Crystal record: Sr2RuTlO6 (Fm-3m)

Sr2RuTlO6 was modelled from Sr2RuAlO6 (Fm-3m) by replacing Al by Tl.

The geometry is from r2SCAN (our DFT code, 500 eV cutoff) under symmetry constraints. Values from the hybrid HSE06 (our DFT code) and PBEsol (our DFT code) follow a separate relaxation.

Computing times, on virtual CPUs of a shared AMD EPYC server
Method | k-points | One run
r2SCAN (our DFT code) | 7×7×7 | 64 s on 1 CPU
r2SCAN (VASP) | 7×7×7 | not given
PBEsol (our DFT code) | 7×7×7 | 42 s on 1 CPU
r2SCAN (our DFT code, second run) | 7×7×7 | 30 s on 1 CPU
SCAN+rVV10 (VASP) | 7×7×7 | not given
HSE06 (our DFT code) | 3×3×3 | 42 s on 1 CPU
HSE12s (our DFT code) | 3×3×3 | 53 s on 1 CPU
PBEsol+DMFT (w2dynamics) | 12×12×12 | not given
One run is the wall time to compute the 10-atom cell from scratch, at fixed geometry with those k-points, plus any analysis of its bands, orbitals and charges, which differs between methods. Semilocal runs correct the energies, forces and stresses of HSE06 (our DFT code) and HSE12s (our DFT code) for a coarse k-mesh, and a single run's time leaves them out. DMFT's k-points and times are for primitive cells, which can have fewer atoms, and one run covers its bands and all the iterations of its loop.

A machine-learned potential finds that this structure, once disturbed, distorts and gains at least 80 meV per atom. Spin-orbit coupling is left out of the properties listed below, though the crystal holds Tl. The HSE06 k-mesh is coarse, which can put its gap about 0.05 eV off. Bulk Sr2RuTlO6 was computed with parallel spins. At its relaxed geometry under PBEsol, the lower of two antiparallel starts ends about 50 meV per magnetic atom lower, so the moment, gap and stability given are not the ground state's. A review of the runs doubts the band gap and spin moment per atom from PBEsol (CP2K), as a missing or small moment may come from starting with too little spin, or none.

Cubic, Fm-3m (No. 225), with a = 8.207 Å
O 24e (0, 0, 0.264)
Tl 4a (0, 0, 0)
Sr 8c (1/4, 1/4, 1/4)
Ru 4b (0, 0, 1/2)

Tl has 6 O at 2.17 Å; Ru has 6 O at 1.93 Å.

Property | Method and value
Band gap (eV) | r2SCAN gives 0.59, HSE06 gives 1.79, PBEsol gives 0.00
Formation energy (eV/atom) | r2SCAN gives −1.850, HSE06 gives −1.658, PBEsol gives −1.671
Spin moment per atom (μB) | r2SCAN gives 0.30, HSE06 gives 0.30, PBEsol gives 0.30
Volume per atom (Å³) | r2SCAN gives 13.82, HSE06 gives 13.67, PBEsol gives 13.69
Harmonic-mean electron mass (m_e) | r2SCAN gives 0.248, HSE06 gives 0.246
Harmonic-mean hole mass (m_e) | HSE06 gives 1.83

In r2SCAN the valence edge is mainly O p and Ru d; the conduction edge is mainly Ru d and Tl s. Local-orbital PBEsol in the program CP2K disagrees on the spin moment per atom, giving 0.00 μB. The hybrid HSE12s in our DFT code disagrees on the band gap, giving 2.36 eV. Dynamical mean-field theory (PBEsol+DMFT in w2dynamics; U = 4.8 eV and J = 0.62 eV on Ru d; a static U of 8 eV on O p) describes the paramagnet at 600 K. Such results depend on U and J, and a gap is typically 0.6 eV off. The paramagnet is an insulator, whose states are 54% Ru d just below the gap and 75% just above. It has a gap of about 1.5 eV and unscreened d moments of up to 2.4 μB.

At 0 K, r2SCAN finds it unstable in this magnetic order.